Relaxed structures: ScAsSe2Te

In a sheet of ScAsSe2Te, every Sc atom was replaced by Ga, Y, In or Bi. Each began in the structure of ScAsSe2Te, and the atoms and the in-plane lattice relaxed within its symmetry.

A sheet of GaAsSe2Te, unstable to distortion according to a learned potential, relaxed in PBEsol (VASP):
5
Lattice="3.8064 0 0 -1.9032 3.2965 0 0 0 19.2352" pbc="T T F"
Te 0 0 6.426
As 1.903 1.099 8.088
Se 0 2.198 9.789
Ga 0 0 11.499
Se 1.903 1.099 12.711

A sheet of YAsSe2Te, relaxed in PBEsol (VASP):
5
Lattice="4.0122 0 0 -2.0061 3.4747 0 0 0 19.5597" pbc="T T F"
Te 0 0 6.585
As 2.006 1.158 8.137
Se 0 2.316 9.822
Y 0 0 11.694
Se 2.006 1.158 13.11

A sheet of BiAsSe2Te, relaxed in PBEsol (VASP):
5
Lattice="4.0097 0 0 -2.0048 3.4725 0 0 0 19.7104" pbc="T T F"
Te 0 0 6.595
As 2.005 1.157 8.176
Se 0 2.315 9.8
Bi 0 0 11.768
Se 2.005 1.157 13.394

A sheet of GaAsSe2Te, held on the lattice of ScAsSe2Te, relaxed in PBEsol (VASP):
5
Lattice="3.8807 0 0 -1.9403 3.3607 0 0 0 19.4688" pbc="T T F"
Te 0 0 6.697
As 1.94 1.12 8.325
Se 0 2.24 9.99
Ga 0 0 11.687
Se 1.94 1.12 12.868
